Computed properties of InGaAlAs2Sb (Pmn21)

This crystal was modelled from Ga2AlAs2Sb (Imm2; itself made from GaAs by substitution) by making a 2 + 2 superlattice of Ga and In (100) planes ({100} on the underlying tetragonal axes).

Method
Structure relaxed by PBE in the program VASP. Relaxed separately: the machine-learned potential PET-OMat-S.

Computing times, on virtual CPUs of a shared server
Method | k-points | One run
PBE (VASP) | 5×3×1 | 7.5 min on 2 CPUs
PET-OMat-S | n/a | under 1 s on 1 CPU
One run is the wall time to compute the 24-atom cell from scratch, at fixed geometry with those k-points, plus any analysis of its bands, orbitals and charges, which differs between methods.

Structure
The crystal is orthorhombic, Pmn21 (No. 31), with a = 4.302 Å, b = 8.538 Å, c = 18.124 Å. Its sites are Al 2a (0, 0.865, 0.3411), 2a (0, 0.383, 0.3420); In 2a (0, 0.872, 0.9961), 2a (0, 0.872, 0.6618); Ga 2a (0, 0.378, 0.9998), 2a (0, 0.379, 0.6592); As 2a (0, 0.134, 0.0761), 2a (0, 0.616, 0.0829), 2a (0, 0.125, 0.4092), 2a (0, 0.623, 0.4231); Sb 2a (0, 0.139, 0.7531), 2a (0, 0.612, 0.7558). Al has 2 As at 2.52 to 2.55 and 2 Sb at 2.66 to 2.68 Å.

Properties
Formation energy (eV/atom): PBE gives −0.239, PET-OMat-S gives −0.236
Volume per atom (Å³): PBE gives 27.74, PET-OMat-S gives 27.69
Bulk modulus (GPa): PET-OMat-S gives 51

It has no band gap in PBE.

Stability
At 0 K, PET-OMat-S finds no imaginary vibration in a supercell of 48 atoms.